Orthorhombic Mn7FeNi8 from first principles

The starting structure is that of NiMn (P4/mmm), with 1/8 of the Mn replaced by Fe in one ordered arrangement.

Method
We optimised the atoms and lattice with plane-wave PBE, keeping the symmetry. For comparison we relaxed it with the machine-learned potential PET-OMat-S.

Computing times, on virtual CPUs of a shared Intel Xeon (Granite Rapids) server
Method | k-points | One run
PBE | 6×6×6 | 2.2 min on 8 CPUs
PET-OMat-S | n/a | under 1 s on 1 CPU
One run is the wall time to compute the 16-atom cell from scratch, at fixed geometry with those k-points, plus any analysis of its bands, orbitals and charges, which differs between methods.

The formation energy's elemental references include antiferromagnetic fcc Mn. The density of states is a broadened average over interpolated bands, and can be 20% or more from the value at the Fermi level itself. The spins were started parallel, and another order may lie lower. The k-mesh alone can make changes of about 3% in the density of states, so its trend here is hardly resolved.

Properties
Property | PBE | PET-OMat-S
Formation energy (eV/atom) | −0.021 | −0.049
Spin moment per atom (μB) | 2.15 | n/a
Volume per atom (Å³) | 12.34 | 12.27
Bulk modulus (GPa) | 151 | 159
Density of states within 0.4 eV of E_F (states/eV per atom) | 0.82 | n/a
Shear modulus (GPa) | 46 | 42

It has no band gap in PBE, and the states at the Fermi level are mainly Ni d and Mn d. The force field MEAM has no result, as it relaxes the parent to another structure.

Stability
At 0 K, PBE finds no imaginary vibration at the zone centre.

Structure
The crystal is orthorhombic (Fmmm). Its primitive cell in extended XYZ format, in Å:
16
Lattice="0 5.6784 6.1346 2.8333 0 6.1346 2.8333 5.6784 0" pbc="T T T"
Mn 2.833 5.678 9.216
Mn 2.833 5.678 3.053
Mn 2.833 2.839 3.067
Mn 0 0 0
Mn 2.833 8.517 6.135
Mn 0 2.839 3.067
Mn 2.833 2.84 6.135
Fe 2.833 5.678 6.135
Ni 1.433 4.272 7.658
Ni 4.233 4.272 7.658
Ni 1.433 7.085 7.658
Ni 4.233 4.272 4.611
Ni 1.433 7.085 4.611
Ni 4.233 7.085 7.658
Ni 1.433 4.272 4.611
Ni 4.233 7.085 4.611